PtPdNiGa (Pmmm)

The starting structure is a calculated one from the Alexandria database (agm005190182).

Method
VASP relaxed the cell in PBEsol, with PBE PAW potentials (Ni, Ga_d, Pd, Pt), a 450 eV cutoff, Gaussian smearing of 0.1 eV. A copy was also relaxed with the hybrid HSE06 (our DFT code), the machine-learned potential PET-OMat-S and r2SCAN (our DFT code).

Computing times, on virtual CPUs of a shared AMD EPYC server
Method | k-points | One run
PBEsol (VASP) | 10×9×9 | not given
r2SCAN (our DFT code) | 10×9×9 | 42 s on 1 CPU
OFR2 (VASP) | 10×9×9 | not given
HSE06 (our DFT code) | 10×9×9 | 76 s on 8 CPUs
HISS (our DFT code) | 10×9×9 | 84 s on 8 CPUs
PET-OMat-S | n/a | under 1 s on 1 CPU
PBEsol+DMFT (w2dynamics) | 10×10×10 | not given
One run is the wall time to compute the 4-atom cell from scratch, at fixed geometry with those k-points, plus any analysis of its bands, orbitals and charges, which differs between methods. DMFT's k-points and times are for primitive cells, which can have fewer atoms, and one run covers its bands and all the iterations of its loop.

HSE06 tends to make a metal's bands too wide and its moments too large, so a GGA is often nearer to measurement. The density of states is a broadened average over interpolated bands, and can be 20% or more from the value at the Fermi level itself. The spins were started parallel, and another order may lie lower. The k-mesh alone can make changes of about 3% in the density of states, so its trend here is hardly resolved.

Structure
The crystal is orthorhombic (Pmmm). Its primitive cell in POSCAR format:
PtPdNiGa
1.0
3.5876 0 0
0 3.8596 0
0 0 3.873
Ni Ga Pd Pt
1 1 1 1
Direct
0 0 0
0 0.5 0.5
0.5 0 0.5
0.5 0.5 0

Properties
Property | Method and value
Formation energy (eV/atom) | PBEsol gives −0.429, HSE06 gives −0.644, PET-OMat-S gives −0.415, r2SCAN gives −0.425
Spin moment per atom (μB) | PBEsol gives 0.14, HSE06 gives 0.24, r2SCAN gives 0.21
Volume per atom (Å³) | PBEsol gives 13.41, HSE06 gives 13.96, PET-OMat-S gives 13.97, r2SCAN gives 13.64
Bulk modulus (GPa) | PET-OMat-S gives 180
Density of states within 0.4 eV of E_F (states/eV per atom) | PBEsol gives 0.90, HSE06 gives 0.22, r2SCAN gives 0.62

It has no band gap in PBEsol, and the states at the Fermi level are mainly Ni d and Pt d. It has none in HSE06 or HISS either. Dynamical mean-field theory (PBEsol+DMFT in w2dynamics; U = 8.5 eV and J = 0.93 eV on Ni d; U = 5.1 eV and J = 0.7 eV on Pd d) describes the paramagnet at 600 K. Such results depend on U and J. The paramagnet is a Fermi liquid. It has a mass enhancement of 2.1 and no large unscreened d moment.

Stability
At 0 K, PBEsol in our DFT code finds no imaginary vibration at the zone centre, though PET-OMat-S finds it unstable, with imaginary vibration in a supercell of 32 atoms (down to 46i cm⁻¹).